Relaxed structures: SiSn

Films of SiSn with (11-20) faces were cut to different thicknesses. Hydrogen caps every broken bond. The in-plane lattice was held at the bulk's, and all atoms relaxed.

SiSn (R-3m), relaxed in PBE (VASP):
{"group": "R-3m", "cell": {"a": 4.236, "c": 21.455}, "sites": [["Si", "6c", 0, 0, 0.3184], ["Sn", "6c", 0, 0, 0.1963]]}

The (11-20) surface of SiSn (R-3m), 4.2 Å film, hydrogen-capped, relaxed in PBE (VASP):
16
Lattice="7.5585 0.0006 0 -2.3751 6.9428 0 0 0 17.8083" pbc="T T F"
H 3.149 1.272 6.384
H 2.034 5.671 6.384
H 6.811 1.536 6.753
H -1.627 5.408 6.753
Sn 2.444 2.071 7.752
Sn 2.739 4.872 7.752
Si -0.015 1.196 8.022
Si 5.199 5.747 8.022
Si 6.386 2.276 9.786
Si -1.203 4.668 9.786
Sn 3.926 1.401 10.057
Sn 1.257 5.543 10.057
H -0.44 1.936 11.056
H 5.623 5.007 11.056
H 3.222 2.2 11.424
H 1.961 4.744 11.424

The (11-20) surface of SiSn (R-3m), 6.4 Å film, hydrogen-capped, relaxed in PBE (VASP):
20
Lattice="7.5585 0.0006 0 -2.3751 6.9428 0 0 0 19.9271" pbc="T T F"
H 3.029 1.215 6.285
H 2.154 5.729 6.285
H 6.725 1.507 6.865
H -1.542 5.436 6.865
Sn 2.409 2.077 7.659
Sn 2.775 4.867 7.659
Si -0.043 1.209 8.112
Si 5.226 5.734 8.112
Sn 3.894 1.399 9.964
Si 6.403 2.239 9.964
Si -1.22 4.704 9.964
Sn 1.289 5.545 9.964
Si -0.043 1.209 11.815
Si 5.226 5.734 11.815
Sn 2.409 2.077 12.269
Sn 2.775 4.867 12.269
H 6.725 1.507 13.063
H -1.542 5.436 13.063
H 3.029 1.215 13.643
H 2.154 5.729 13.643

The (11-20) surface of SiSn (R-3m), 8.5 Å film, hydrogen-capped, relaxed in PBE (VASP):
24
Lattice="7.5585 0.0006 0 -2.3751 6.9428 0 0 0 22.046" pbc="T T F"
H 2.955 1.199 6.2
H 2.228 5.745 6.2
H 6.689 1.508 6.962
H -1.505 5.435 6.962
Sn 2.406 2.078 7.595
Sn 2.778 4.866 7.595
Si -0.028 1.213 8.178
Si 5.212 5.731 8.178
Sn 3.921 1.39 9.876
Sn 1.263 5.554 9.876
Si 6.43 2.225 10.051
Si -1.247 4.718 10.051
Si -0.06 1.247 11.995
Si 5.243 5.697 11.995
Sn 2.45 2.083 12.17
Sn 2.733 4.861 12.17
Si 6.399 2.259 13.868
Si -1.216 4.684 13.868
Sn 3.965 1.394 14.451
Sn 1.218 5.549 14.451
H -0.318 1.964 15.084
H 5.501 4.979 15.084
H 3.416 2.273 15.846
H 1.768 4.67 15.846
